Relaxed structures: Pb2SSe

A uniaxial stress strained Pb2SSe along [001]. Positive strain is tensile. The atoms and the rest of the lattice relaxed, so that the only stress is the imposed one.

Pb2SSe (P4/mmm), +3% uniaxial strain along [001], relaxed in PBEsol (Quantum ESPRESSO):
{"group": "P4/mmm", "cell": {"a": 4.236, "c": 6.182}, "sites": [["Pb", "1a", 0, 0, 0], ["Pb", "1d", 0.5, 0.5, 0.5], ["S", "1b", 0, 0, 0.5], ["Se", "1c", 0.5, 0.5, 0]]}

Pb2SSe (P4/mmm), +3% uniaxial strain along [001], other dimensions held, relaxed in PBEsol (Quantum ESPRESSO):
{"group": "P4/mmm", "cell": {"a": 4.247, "c": 6.182}, "sites": [["Pb", "1a", 0, 0, 0], ["Pb", "1d", 0.5, 0.5, 0.5], ["S", "1b", 0, 0, 0.5], ["Se", "1c", 0.5, 0.5, 0]]}
